Monoclinic Ba2PbTeO6 from first principles

This crystal was modelled from Ba2CaWO6 (C2/m) by replacing Ca by Pb, then replacing W by Te.

VASP relaxed the cell in HSE06, with PBE PAW potentials (O, Te_GW, Ba_sv_GW, Pb_d), a 520 eV cutoff, Gaussian smearing of 0.02 eV, 25% exact exchange screened at 0.2 1/Å, and energies, forces and stresses corrected to twice the k-points along each axis by r2SCAN's change. A copy was also relaxed with r2SCAN (VASP) and the machine-learned potential SevenNet-0.

Computing times, on virtual CPUs of a shared Intel Xeon server
Method | k-points | One run
HSE06 (VASP) | 3×3×3 | 4.2 min on 16 CPUs
r2SCAN (VASP) | 5×5×5 | 4.3 min on 2 CPUs
LAK (VASP) | 5×5×5 | 7.1 min on 1 CPU
TASK (VASP) | 5×5×5 | 6.3 min on 1 CPU
DD-r2SCANH (VASP) | 3×3×3 | 3.5 min on 12 CPUs
SevenNet-0 | n/a | under 1 s on 1 CPU
One run is the wall time to compute the 10-atom cell from scratch, at fixed geometry with those k-points, plus any analysis of its bands, orbitals and charges, which differs between methods. One run of DD-r2SCANH (VASP) leaves out the run for its permittivity. Semilocal runs correct the energies, forces and stresses of HSE06 (VASP) for a coarse k-mesh, and a single run's time leaves them out.

Spin-orbit coupling is left out of the properties listed below, though the crystal holds Pb and Te. The HSE06 k-mesh is coarse, which can put its gap about 0.05 eV off.

The crystal is monoclinic (C2/m). Its primitive cell in extended XYZ format, in Å:
10
Lattice="5.2554 -3.0321 -0.0061 5.2554 3.0321 -0.0061 -3.5318 0 5.0742" pbc="T T T"
O 2.238 0 1.057
O 4.741 0 4.005
O 4.539 -1.362 1.65
O 2.44 1.362 3.412
O 2.44 -1.362 3.412
O 4.539 1.362 1.65
Pb 0 0 0
Ba -0.019 0 3.753
Ba 6.998 0 1.309
Te 3.49 0 2.531

Ba has 5 O at 2.70 to 2.83 Å; Te has 6 O at 1.93 Å; Pb has 6 O at 2.46 to 2.48 Å.

Band gap (eV): HSE06 gives 3.09, r2SCAN gives 2.39
Formation energy (eV/atom): HSE06 gives −1.981, r2SCAN gives −2.169
Volume per atom (Å³): HSE06 gives 16.16, r2SCAN gives 16.22, SevenNet-0 gives 16.83
Harmonic-mean hole mass (m_e): r2SCAN gives 0.82

In HSE06 the gap is indirect. PBEsol in the program Quantum ESPRESSO disagrees on the band gap, giving 1.60 eV.

At 0 K, SevenNet-0 finds almost no stiffness against one strain.